Hexagonal ScPt5 from first principles

ScPt5 was derived from LuNi5 (P6/mmm) by replacing Ni by Pt, then replacing Lu by Sc.

How was it computed?
The geometry is from r2SCAN (VASP, 500 eV cutoff) under symmetry constraints. Values from PBEsol (VASP) and the machine-learned potential PET-OMat-S follow a separate relaxation.

Computing times, on virtual CPUs of a shared Intel Xeon server
Method | k-points | One run
r2SCAN (VASP) | 9×9×9 | 3.6 min on 1 CPU
PBEsol (VASP) | 9×9×9 | 90 s on 1 CPU
PET-OMat-S | n/a | under 1 s on 1 CPU
One run is the wall time to compute the 6-atom cell from scratch, at fixed geometry with those k-points, plus any analysis of its bands, orbitals and charges, which differs between methods.

A machine-learned potential finds that this structure, once disturbed, distorts and gains at least 147 meV per atom. The density of states is a broadened average over interpolated bands, and can be 20% or more from the value at the Fermi level itself.

What does the calculation predict?
Method | Formation energy (eV/atom) | Volume per atom (Å³) | Bulk modulus (GPa) | Density of states at E_F (states/eV per atom)
r2SCAN | −0.540 | 17.56 | n/a | 0.73
PBEsol | −0.469 | 17.23 | n/a | 0.77
PET-OMat-S | −0.502 | 17.89 | 187 | n/a

It has no band gap in r2SCAN, and the states at the Fermi level are mainly Pt d.

What is known of its stability?
At 0 K, PET-OMat-S finds it unstable, with imaginary vibration at the zone centre (down to 76i cm⁻¹).

Where are the atoms?
Hexagonal, P6/mmm (No. 191), with a = 5.221 Å, c = 4.463 Å
Pt 3g (0, 1/2, 1/2), 2c (1/3, 2/3, 0)
Sc 1a (0, 0, 0)